Relaxed structures: V2N

One point defect at a time was put into V2N: N vacancy (site 1 of 2); N vacancy (site 2 of 2); B interstitial. The perfect cell has 27 atoms. Its lattice was held, and the atoms relaxed.

A neutral N vacancy (site 1 of 2) in V2N (P-31m), 27-atom cell, relaxed in PBEsol (Quantum ESPRESSO):
{"group": "R-3m", "cell": {"a": 8.398, "c": 13.477}, "sites": [["N", "6c", 0, 0, 0.3346], ["N", "18g", 0, 0.3352, 0.5], ["V", "18h", 0.1065, 0.5532, 0.5865], ["V", "18h", 0.1087, 0.5543, 0.9188], ["V", "18h", 0.1094, 0.5547, 0.2496]]}

A neutral N vacancy (site 2 of 2) in V2N (P-31m), 27-atom cell, relaxed in PBEsol (Quantum ESPRESSO):
{"group": "R32", "cell": {"a": 8.398, "c": 13.477}, "sites": [["N", "6c", 0, 0, 0.3337], ["N", "9d", 0, 0.332, 0], ["N", "9e", 0, 0.6645, 0.5], ["V", "18f", 0.1082, 0.2222, 0.7507], ["V", "18f", 0.1096, 0.8887, 0.0829], ["V", "18f", 0.1102, 0.2222, 0.4181]]}

A neutral B interstitial in V2N (P-31m), 27-atom cell, relaxed in PBEsol (Quantum ESPRESSO):
{"group": "R-3m", "cell": {"a": 8.398, "c": 13.477}, "sites": [["B", "3b", 0, 0, 0.5], ["N", "3a", 0, 0, 0], ["N", "6c", 0, 0, 0.3253], ["N", "18g", 0, 0.3339, 0.5], ["V", "18h", 0.1079, 0.554, 0.2533], ["V", "18h", 0.1088, 0.5544, 0.917], ["V", "18h", 0.1107, 0.2214, 0.9163]]}
